Crystal record: Tl4AgBr3I2 (C2/m)

Tl4AgBr3I2 was derived from Tl5Br3I2 (C2/m) by replacing 20% of the Tl by In in an ordered pattern, then replacing In by Ag.

r2SCAN: meta-GGA DFT (our DFT code), gave the structure
HSE06: hybrid DFT (VASP), at the r2SCAN geometry
PBEsol: plane-wave DFT (our DFT code), relaxed for itself

Computing times, on virtual CPUs of a shared AMD EPYC server
Method | k-points | One run
r2SCAN (our DFT code) | 6×6×6 | 77 s on 2 CPUs
PBEsol (our DFT code) | 6×6×6 | 93 s on 1 CPU
r2SCAN+SOC (our DFT code) | 6×6×6 | 59 s on 6 CPUs
DD-RSH-CAM+SOC (our DFT code) | 3×3×3 | 2.7 min on 8 CPUs
HSE06 (VASP) | 3×3×3 | not given
One run is the wall time to compute the 10-atom cell from scratch, at fixed geometry with those k-points, plus any analysis of its bands, orbitals and charges, which differs between methods. One run of DD-RSH-CAM+SOC (our DFT code) leaves out the run for its permittivity.

Spin-orbit coupling is left out of the properties listed below, though the crystal holds I and Tl. The formation energy's elemental references include the Br2 molecule and the I2 molecule.

Property | Method and value
Band gap (eV) | r2SCAN gives 2.36, HSE06 gives 2.88, PBEsol gives 1.77
Formation energy (eV/atom) | r2SCAN gives −0.862, PBEsol gives −0.713
Volume per atom (Å³) | r2SCAN gives 36.69, PBEsol gives 34.27
Bulk modulus (GPa) | PBEsol gives 16
Harmonic-mean electron mass (m_e) | r2SCAN gives 0.480, PBEsol gives 0.503
Harmonic-mean hole mass (m_e) | r2SCAN gives 0.98, PBEsol gives 0.86

In r2SCAN the gap is indirect; the valence edge is mainly Br p, I p and Ag d. The hybrid HSE06 in our DFT code has no result, as it relaxes the crystal to another structure.

At 0 K, r2SCAN finds a vibration that is very soft or unstable.

The crystal is monoclinic (C2/m). Its primitive cell in POSCAR format:
Tl4AgBr3I2
1.0
0 -4.6352 0
-8.2496 2.3176 -0.2134
-1.5601 2.3176 -9.6359
Br I Ag Tl
3 2 1 4
Direct
0.5 0.5 0.5
0.8976 0.6703 0.1249
0.1024 0.3297 0.8751
0.637 0.0562 0.2179
0.363 0.9438 0.7821
0 0 0
0.8977 0.2086 0.5868
0.1023 0.7914 0.4132
0.7078 0.61 0.8056
0.2922 0.39 0.1944

Ag has 2 Br at 2.77 and 4 I at 3.24 Å.